Relaxed structures: TaPbSe2

In TaPbSe2, a fraction x of the Se atoms was replaced by S. Every composition used one cell of 16 atoms with 8 of these sites, and the atoms and the lattice relaxed.

TaPbSe2 (Cmcm), relaxed in r2SCAN:
{"group": "Cmcm", "cell": {"a": 3.47, "b": 6.004, "c": 18.808}, "sites": [["Pb", "4a", 0, 0, 0], ["Se", "8f", 0, 0.0009, 0.1625], ["Ta", "4c", 0, 0.3325, 0.75]]}

TaPbSe2 (Cmcm), relaxed in PBEsol:
{"group": "Cmcm", "cell": {"a": 3.424, "b": 5.924, "c": 18.672}, "sites": [["Pb", "4a", 0, 0, 0], ["Se", "8f", 0, 0.0006, 0.1614], ["Ta", "4c", 0, 0.3329, 0.75]]}

Ta2Pb2Se3S (Cm), relaxed in PBEsol:
{"group": "Cm", "cell": {"a": 37.398, "b": 3.401, "c": 5.879, "beta": 99.04}, "sites": [["Pb", "2a", 0.2458, 0.5, 0.7469], ["Pb", "2a", 0.2514, 0, 0.2525], ["Pb", "2a", 0.4979, 0.5, 0.9973], ["Pb", "2a", 0.4999, 0, 0.5013], ["S", "2a", 0.1673, 0.5, 0.6691], ["S", "2a", 0.4178, 0.5, 0.9139], ["Se", "2a", 0.0808, 0.5, 0.5836], ["Se", "2a", 0.0813, 0, 0.0821], ["Se", "2a", 0.1709, 0, 0.1725], ["Se", "2a", 0.3297, 0.5, 0.826], ["Se", "2a", 0.3324, 0, 0.3317], ["Se", "2a", 0.4202, 0, 0.4198], ["Ta", "2a", 0.1261, 0.5, 0.2991], ["Ta", "2a", 0.1264, 0, 0.7898], ["Ta", "2a", 0.3762, 0, 0.7185], ["Ta", "2a", 0.3762, 0.5, 0.1962]]}

TaPbSeS (C2/m), relaxed in PBEsol:
{"group": "C2/m", "cell": {"a": 36.995, "b": 3.377, "c": 5.823, "beta": 98.92}, "sites": [["Pb", "2a", 0, 0, 0], ["Pb", "2d", 0, 0.5, 0.5], ["Pb", "4i", 0.2446, 0.5, 0.7447], ["S", "4i", 0.0832, 0, 0.0821], ["S", "4i", 0.1659, 0.5, 0.6653], ["Se", "4i", 0.08, 0.5, 0.5796], ["Se", "4i", 0.1721, 0, 0.1682], ["Ta", "4i", 0.1252, 0.5, 0.9628], ["Ta", "4i", 0.1254, 0, 0.452]]}

Ta4Pb4SeS7 (Cm), relaxed in PBEsol:
{"group": "Cm", "cell": {"a": 36.22, "b": 3.341, "c": 5.771, "beta": 99.07}, "sites": [["Pb", "2a", 0.0003, 0.5, 0.501], ["Pb", "2a", 0.2497, 0, 0.2494], ["Pb", "2a", 0.2537, 0.5, 0.7543], ["Pb", "2a", 0.499, 0.5, 0.9986], ["S", "2a", 0.08, 0, 0.0786], ["S", "2a", 0.0812, 0.5, 0.5821], ["S", "2a", 0.1667, 0, 0.1652], ["S", "2a", 0.332, 0, 0.3331], ["S", "2a", 0.333, 0.5, 0.8341], ["S", "2a", 0.4182, 0.5, 0.9176], ["S", "2a", 0.4184, 0, 0.4192], ["Se", "2a", 0.1702, 0.5, 0.6693], ["Ta", "2a", 0.1232, 0, 0.4505], ["Ta", "2a", 0.1234, 0.5, 0.9615], ["Ta", "2a", 0.3754, 0.5, 0.5407], ["Ta", "2a", 0.3756, 0, 0.0446]]}

TaPbS2 (Cmcm), relaxed in r2SCAN:
{"group": "Cmcm", "cell": {"a": 3.365, "b": 5.816, "c": 17.905}, "sites": [["Pb", "4a", 0, 0, 0], ["S", "8f", 0, 0.0005, 0.1641], ["Ta", "4c", 0, 0.3328, 0.75]]}

TaPbS2 (Cmcm), relaxed in PBEsol:
{"group": "Cmcm", "cell": {"a": 3.329, "b": 5.751, "c": 17.758}, "sites": [["Pb", "4a", 0, 0, 0], ["S", "8f", 0, 0.0004, 0.1633], ["Ta", "4c", 0, 0.333, 0.75]]}
